Relaxed structures: Sr2Ag2PSb

In Sr2Ag2PSb, a fraction x of the Ag atoms was replaced by Au. Every composition used one cell of 12 atoms with 4 of these sites, and the atoms and the lattice relaxed.

Sr2Ag2PSb (Amm2), relaxed in r2SCAN (our DFT code):
{"group": "Amm2", "cell": {"a": 8.482, "b": 4.615, "c": 7.991}, "sites": [["Ag", "2a", 0, 0, 0.3333], ["Ag", "2b", 0.5, 0, 0.6667], ["P", "2b", 0.5, 0, 0.3334], ["Sb", "2a", 0, 0, 0.6666], ["Sr", "4c", 0.2624, 0, 0]]}

Sr2Ag2PSb (Amm2), relaxed in PBEsol (our DFT code):
{"group": "Amm2", "cell": {"a": 8.354, "b": 4.563, "c": 7.899}, "sites": [["Ag", "2a", 0, 0, 0.3332], ["Ag", "2b", 0.5, 0, 0.6667], ["P", "2b", 0.5, 0, 0.3334], ["Sb", "2a", 0, 0, 0.6667], ["Sr", "4c", 0.2629, 0, 0]]}

Sr2Ag2PSb (Amm2), relaxed in r2SCAN+D4 (our DFT code):
{"group": "Amm2", "cell": {"a": 8.413, "b": 4.603, "c": 7.97}, "sites": [["Ag", "2a", 0, 0, 0.3333], ["Ag", "2b", 0.5, 0, 0.6667], ["P", "2b", 0.5, 0, 0.3334], ["Sb", "2a", 0, 0, 0.6666], ["Sr", "4c", 0.2624, 0, 0]]}

Sr2Ag2PSb (Amm2), relaxed in HSE06 (our DFT code):
{"group": "Amm2", "cell": {"a": 8.483, "b": 4.625, "c": 8.008}, "sites": [["Ag", "2a", 0, 0, 0.3333], ["Ag", "2b", 0.5, 0, 0.6667], ["P", "2b", 0.5, 0, 0.3334], ["Sb", "2a", 0, 0, 0.6667], ["Sr", "4c", 0.2621, 0, 0]]}

Sr2Ag2PSb (Amm2), relaxed in HSE12s (our DFT code):
{"group": "Amm2", "cell": {"a": 8.47, "b": 4.632, "c": 8.02}, "sites": [["Ag", "2a", 0, 0, 0.3333], ["Ag", "2b", 0.5, 0, 0.6667], ["P", "2b", 0.5, 0, 0.3334], ["Sb", "2a", 0, 0, 0.6667], ["Sr", "4c", 0.2622, 0, 0]]}

Sr2Ag2PSb (Amm2), relaxed in rev-vdW-DF2 (CP2K):
{"group": "Amm2", "cell": {"a": 8.445, "b": 4.652, "c": 8.053}, "sites": [["Ag", "2a", 0, 0, 0.3333], ["Ag", "2b", 0.5, 0, 0.6667], ["P", "2b", 0.5, 0, 0.3334], ["Sb", "2a", 0, 0, 0.6667], ["Sr", "4c", 0.2629, 0, 0]]}

Sr4Ag3AuP2Sb2 (Imm2), relaxed in PBEsol (our DFT code):
{"group": "Imm2", "cell": {"a": 4.549, "b": 16.805, "c": 7.867}, "sites": [["Ag", "2a", 0, 0, 0.6682], ["Ag", "4d", 0, 0.2513, 0.3331], ["Au", "2b", 0, 0.5, 0.6662], ["P", "2a", 0, 0, 0.3316], ["P", "2b", 0, 0.5, 0.3349], ["Sb", "4d", 0, 0.2466, 0.6666], ["Sr", "4d", 0, 0.1178, 0.0038], ["Sr", "4d", 0, 0.3816, 0.996]]}

Sr4Ag3AuP2Sb2 (Imm2), relaxed in HSE06 (our DFT code):
{"group": "Imm2", "cell": {"a": 4.602, "b": 17.072, "c": 7.971}, "sites": [["Ag", "2b", 0, 0.5, 0.3315], ["Ag", "4d", 0, 0.2485, 0.6668], ["Au", "2a", 0, 0, 0.3333], ["P", "2a", 0, 0, 0.6635], ["P", "2b", 0, 0.5, 0.6695], ["Sb", "4d", 0, 0.2533, 0.3336], ["Sr", "4d", 0, 0.119, 0.0042], ["Sr", "4d", 0, 0.382, 0.9964]]}

Sr4Ag3AuP2Sb2 (Imm2), relaxed in HSE12s (our DFT code):
{"group": "Imm2", "cell": {"a": 4.607, "b": 17.046, "c": 7.983}, "sites": [["Ag", "2a", 0, 0, 0.6686], ["Ag", "4d", 0, 0.2516, 0.3331], ["Au", "2b", 0, 0.5, 0.6667], ["P", "2a", 0, 0, 0.3302], ["P", "2b", 0, 0.5, 0.337], ["Sb", "4d", 0, 0.2467, 0.6664], ["Sr", "4d", 0, 0.1179, 0.0036], ["Sr", "4d", 0, 0.381, 0.9957]]}

Sr2AgAuPSb (Cm), relaxed in PBEsol (our DFT code):
{"group": "Cm", "cell": {"a": 18.586, "b": 4.543, "c": 7.85, "beta": 114.93}, "sites": [["Ag", "2a", 0.1298, 0, 0.7976], ["Ag", "2a", 0.3823, 0, 0.7141], ["Au", "2a", 0.1316, 0.5, 0.2983], ["Au", "2a", 0.3802, 0.5, 0.2142], ["P", "2a", 0.3801, 0, 0.0484], ["P", "2a", 0.3822, 0.5, 0.5472], ["Sb", "2a", 0.1277, 0.5, 0.9597], ["Sb", "2a", 0.1348, 0, 0.4696], ["Sr", "2a", 0.0002, 0, 0.0068], ["Sr", "2a", 0.2626, 0, 0.261], ["Sr", "2a", 0.2636, 0.5, 0.7648], ["Sr", "2a", 0.4983, 0, 0.4918]]}

Sr2AgAuPSb (Cm), relaxed in r2SCAN+D4 (our DFT code):
{"group": "Cm", "cell": {"a": 18.727, "b": 4.575, "c": 7.911, "beta": 114.93}, "sites": [["Ag", "2a", 0.1176, 0.5, 0.286], ["Ag", "2a", 0.3704, 0.5, 0.2026], ["Au", "2a", 0.1197, 0, 0.7861], ["Au", "2a", 0.3684, 0, 0.7015], ["P", "2a", 0.1178, 0, 0.453], ["P", "2a", 0.12, 0.5, 0.9517], ["Sb", "2a", 0.3653, 0.5, 0.5306], ["Sb", "2a", 0.3721, 0, 0.0397], ["Sr", "2a", 0.0016, 0.5, 0.5082], ["Sr", "2a", 0.2367, 0, 0.2355], ["Sr", "2a", 0.2376, 0.5, 0.7391], ["Sr", "2a", 0.4994, 0.5, 0.9925]]}

Sr2AgAuPSb (Cm), relaxed in HSE06 (our DFT code):
{"group": "Cm", "cell": {"a": 18.878, "b": 4.589, "c": 7.944, "beta": 114.84}, "sites": [["Ag", "2a", 0.1177, 0.5, 0.2862], ["Ag", "2a", 0.3704, 0.5, 0.2029], ["Au", "2a", 0.1197, 0, 0.7864], ["Au", "2a", 0.3682, 0, 0.7013], ["P", "2a", 0.1179, 0, 0.4543], ["P", "2a", 0.1199, 0.5, 0.9507], ["Sb", "2a", 0.3655, 0.5, 0.5313], ["Sb", "2a", 0.372, 0, 0.0388], ["Sr", "2a", 0.0016, 0.5, 0.5076], ["Sr", "2a", 0.237, 0, 0.2357], ["Sr", "2a", 0.2376, 0.5, 0.739], ["Sr", "2a", 0.4991, 0.5, 0.9925]]}

Sr2AgAuPSb (Cm), relaxed in HSE12s (our DFT code):
{"group": "Cm", "cell": {"a": 18.862, "b": 4.592, "c": 7.952, "beta": 114.89}, "sites": [["Ag", "2a", 0.1176, 0.5, 0.2862], ["Ag", "2a", 0.3705, 0.5, 0.203], ["Au", "2a", 0.1197, 0, 0.7865], ["Au", "2a", 0.3682, 0, 0.7011], ["P", "2a", 0.1178, 0, 0.4547], ["P", "2a", 0.12, 0.5, 0.9505], ["Sb", "2a", 0.3655, 0.5, 0.5315], ["Sb", "2a", 0.372, 0, 0.0385], ["Sr", "2a", 0.0017, 0.5, 0.5077], ["Sr", "2a", 0.237, 0, 0.2356], ["Sr", "2a", 0.2376, 0.5, 0.7389], ["Sr", "2a", 0.4991, 0.5, 0.9924]]}

Sr2AgAuPSb (Cm), relaxed in rev-vdW-DF2 (CP2K):
{"group": "Cm", "cell": {"a": 18.798, "b": 4.626, "c": 7.991, "beta": 115.09}, "sites": [["Ag", "2a", 0.1173, 0.5, 0.2859], ["Ag", "2a", 0.3712, 0.5, 0.2034], ["Au", "2a", 0.1199, 0, 0.7853], ["Au", "2a", 0.3687, 0, 0.702], ["P", "2a", 0.1178, 0, 0.4539], ["P", "2a", 0.1199, 0.5, 0.951], ["Sb", "2a", 0.3644, 0.5, 0.5296], ["Sb", "2a", 0.3723, 0, 0.0401], ["Sr", "2a", 0.002, 0.5, 0.51], ["Sr", "2a", 0.236, 0, 0.2345], ["Sr", "2a", 0.2374, 0.5, 0.7396], ["Sr", "2a", 0.4996, 0.5, 0.9913]]}

Sr4AgAu3P2Sb2 (Imm2), relaxed in PBEsol (our DFT code):
{"group": "Imm2", "cell": {"a": 4.524, "b": 16.948, "c": 7.829}, "sites": [["Ag", "2a", 0, 0, 0.6675], ["Au", "2b", 0, 0.5, 0.6661], ["Au", "4d", 0, 0.2508, 0.3339], ["P", "4d", 0, 0.249, 0.6661], ["Sb", "2a", 0, 0, 0.3349], ["Sb", "2b", 0, 0.5, 0.332], ["Sr", "4d", 0, 0.1317, 0.0023], ["Sr", "4d", 0, 0.3668, 0.9974]]}

Sr4AgAu3P2Sb2 (Imm2), relaxed in HSE06 (our DFT code):
{"group": "Imm2", "cell": {"a": 4.569, "b": 17.224, "c": 7.905}, "sites": [["Ag", "2b", 0, 0.5, 0.3325], ["Au", "2a", 0, 0, 0.3332], ["Au", "4d", 0, 0.2492, 0.667], ["P", "4d", 0, 0.251, 0.3333], ["Sb", "2a", 0, 0, 0.6672], ["Sb", "2b", 0, 0.5, 0.6659], ["Sr", "4d", 0, 0.1325, 0.0024], ["Sr", "4d", 0, 0.369, 0.9978]]}

Sr4AgAu3P2Sb2 (Imm2), relaxed in HSE12s (our DFT code):
{"group": "Imm2", "cell": {"a": 4.572, "b": 17.205, "c": 7.91}, "sites": [["Ag", "2b", 0, 0.5, 0.3326], ["Au", "2a", 0, 0, 0.3331], ["Au", "4d", 0, 0.2492, 0.667], ["P", "4d", 0, 0.251, 0.3333], ["Sb", "2a", 0, 0, 0.6669], ["Sb", "2b", 0, 0.5, 0.6662], ["Sr", "4d", 0, 0.1325, 0.0024], ["Sr", "4d", 0, 0.3689, 0.9978]]}

Sr2Au2PSb (Amm2), relaxed in r2SCAN (our DFT code):
{"group": "Amm2", "cell": {"a": 8.631, "b": 4.557, "c": 7.889}, "sites": [["Au", "2a", 0, 0, 0.3334], ["Au", "2b", 0.5, 0, 0.6656], ["P", "2b", 0.5, 0, 0.3341], ["Sb", "2a", 0, 0, 0.6667], ["Sr", "4c", 0.2649, 0, 0.0001]]}

Sr2Au2PSb (Amm2), relaxed in PBEsol (our DFT code):
{"group": "Amm2", "cell": {"a": 8.504, "b": 4.514, "c": 7.823}, "sites": [["Au", "2a", 0, 0, 0.3342], ["Au", "2b", 0.5, 0, 0.6664], ["P", "2a", 0, 0, 0.666], ["Sb", "2b", 0.5, 0, 0.3334], ["Sr", "4c", 0.2348, 0, 0]]}

Sr2Au2PSb (Amm2), relaxed in r2SCAN+D4 (our DFT code):
{"group": "Amm2", "cell": {"a": 8.562, "b": 4.546, "c": 7.869}, "sites": [["Au", "2a", 0, 0, 0.3334], ["Au", "2b", 0.5, 0, 0.6658], ["P", "2b", 0.5, 0, 0.3339], ["Sb", "2a", 0, 0, 0.6667], ["Sr", "4c", 0.2648, 0, 0.0001]]}

Sr2Au2PSb (Amm2), relaxed in HSE06 (our DFT code):
{"group": "Amm2", "cell": {"a": 8.638, "b": 4.559, "c": 7.883}, "sites": [["Au", "2a", 0, 0, 0.3331], ["Au", "2b", 0.5, 0, 0.6665], ["P", "2b", 0.5, 0, 0.3335], ["Sb", "2a", 0, 0, 0.6668], ["Sr", "4c", 0.2639, 0, 0.0001]]}

Sr2Au2PSb (Amm2), relaxed in HSE12s (our DFT code):
{"group": "Amm2", "cell": {"a": 8.63, "b": 4.56, "c": 7.885}, "sites": [["Au", "2a", 0, 0, 0.3331], ["Au", "2b", 0.5, 0, 0.6666], ["P", "2b", 0.5, 0, 0.3334], ["Sb", "2a", 0, 0, 0.6667], ["Sr", "4c", 0.2639, 0, 0.0001]]}

Sr2Au2PSb (Amm2), relaxed in rev-vdW-DF2 (CP2K):
{"group": "Amm2", "cell": {"a": 8.574, "b": 4.591, "c": 7.955}, "sites": [["Au", "2a", 0, 0, 0.3346], ["Au", "2b", 0.5, 0, 0.6663], ["P", "2a", 0, 0, 0.6659], ["Sb", "2b", 0.5, 0, 0.3333], ["Sr", "4c", 0.2348, 0, 0]]}
